Relaxed structures: TaNi6Ga

One point defect at a time was put into TaNi6Ga: Ni-on-Ga antisite; Ta vacancy. The perfect cell has 32 atoms. Its lattice was held, and the atoms relaxed.

A neutral Ni-on-Ga antisite in TaNi6Ga (P4/mmm), 32-atom cell, spin-polarized, relaxed in r2SCAN:
{"group": "I4/mmm", "cell": {"a": 7.197, "c": 14.216}, "sites": [["Ga", "2b", 0, 0, 0.5], ["Ga", "4c", 0, 0.5, 0], ["Ni", "2a", 0, 0, 0], ["Ni", "8f", 0.25, 0.25, 0.25], ["Ni", "8h", 0.2468, 0.2468, 0], ["Ni", "16n", 0, 0.2492, 0.123], ["Ni", "16n", 0, 0.2498, 0.3774], ["Ta", "4d", 0, 0.5, 0.25], ["Ta", "4e", 0, 0, 0.2495]]}

A neutral Ni-on-Ga antisite in TaNi6Ga (P4/mmm), 32-atom cell, spin-polarized, relaxed in PBEsol:
{"group": "I4/mmm", "cell": {"a": 7.175, "c": 14.199}, "sites": [["Ga", "2b", 0, 0, 0.5], ["Ga", "4c", 0, 0.5, 0], ["Ni", "2a", 0, 0, 0], ["Ni", "8f", 0.25, 0.25, 0.25], ["Ni", "8h", 0.2466, 0.2466, 0], ["Ni", "16n", 0, 0.2479, 0.123], ["Ni", "16n", 0, 0.2502, 0.3772], ["Ta", "4d", 0, 0.5, 0.25], ["Ta", "4e", 0, 0, 0.2498]]}

A neutral Ta vacancy in TaNi6Ga (P4/mmm), 32-atom cell, spin-polarized, relaxed in r2SCAN:
{"group": "I4/mmm", "cell": {"a": 7.197, "c": 14.216}, "sites": [["Ga", "4d", 0, 0.5, 0.25], ["Ga", "4e", 0, 0, 0.2494], ["Ni", "8f", 0.25, 0.25, 0.25], ["Ni", "8h", 0.2433, 0.2433, 0], ["Ni", "16n", 0, 0.2463, 0.1256], ["Ni", "16n", 0, 0.2505, 0.373], ["Ta", "2b", 0, 0, 0.5], ["Ta", "4c", 0, 0.5, 0]]}

A neutral Ta vacancy in TaNi6Ga (P4/mmm), 32-atom cell, spin-polarized, relaxed in PBEsol:
{"group": "I4/mmm", "cell": {"a": 7.175, "c": 14.199}, "sites": [["Ga", "4d", 0, 0.5, 0.25], ["Ga", "4e", 0, 0, 0.249], ["Ni", "8f", 0.25, 0.25, 0.25], ["Ni", "8h", 0.2435, 0.2435, 0], ["Ni", "16n", 0, 0.247, 0.1256], ["Ni", "16n", 0, 0.2503, 0.3732], ["Ta", "2b", 0, 0, 0.5], ["Ta", "4c", 0, 0.5, 0]]}
